Relaxed structures: Ag2ClBr

In Ag2ClBr, every Cl atom was replaced by F or I. Each began in the structure of Ag2ClBr, and the atoms and the lattice relaxed within its symmetry.

Ag2IBr (Amm2), unstable to distortion according to a learned potential, relaxed in PBEsol (VASP):
{"group": "Amm2", "cell": {"a": 4.0, "b": 3.85, "c": 13.623}, "sites": [["Ag", "2a", 0, 0, 0.5863], ["Ag", "2b", 0.5, 0, 0.3474], ["Br", "2b", 0.5, 0, 0.1539], ["I", "2a", 0, 0, 0.9125]]}
